Monoclinic Sn2Cd4Se3Te3 from first principles

Sn2Cd4Se3Te3 was derived from Sn2Ge4Se3Te3 (Cm; itself made from GeTe by substitution) by replacing Ge by Cd.

We optimised the atoms and lattice with plane-wave PBEsol, keeping the symmetry. For comparison we relaxed it with the machine-learned potential MACE-MPA-0.

Computing times, on virtual CPUs of a shared Intel Xeon (Granite Rapids) server
Method | k-points | One run
PBEsol | 6×6×5 | 2.9 min on 4 CPUs
MACE-MPA-0 | n/a | under 1 s on 1 CPU
One run is the wall time to compute the 12-atom cell from scratch, at fixed geometry with those k-points, plus any analysis of its bands, orbitals and charges, which differs between methods.

A machine-learned potential finds that this structure, once disturbed, distorts and gains at least 24 meV per atom. The density of states is a broadened average over interpolated bands, and can be 20% or more from the value at the Fermi level itself.

The crystal is monoclinic (Cm). Its primitive cell in extended XYZ format, in Å:
12
Lattice="3.6328 -6.2859 0.0075 3.6328 6.2859 0.0075 -2.4049 0 6.8117" pbc="T T T"
Cd 3.727 -2.159 3.477
Cd 4.993 0 0.18
Cd 3.727 2.159 3.477
Cd -0.178 0 3.422
Se 2.391 4.245 1.869
Se 4.844 0 5.275
Se 2.391 -4.245 1.869
Sn 4.75 4.218 0.131
Sn 4.75 -4.218 0.131
Te 1.236 -2.03 5.137
Te 2.539 0 1.933
Te 1.236 2.03 5.137

Formation energy (eV/atom): PBEsol gives −0.367, MACE-MPA-0 gives −0.389
Volume per atom (Å³): PBEsol gives 25.94, MACE-MPA-0 gives 28.04
Bulk modulus (GPa): MACE-MPA-0 gives 28
Density of states within 0.4 eV of E_F (states/eV per atom): PBEsol gives 0.18

It has no band gap in PBEsol.

At 0 K, MACE-MPA-0 finds no imaginary vibration at the zone centre.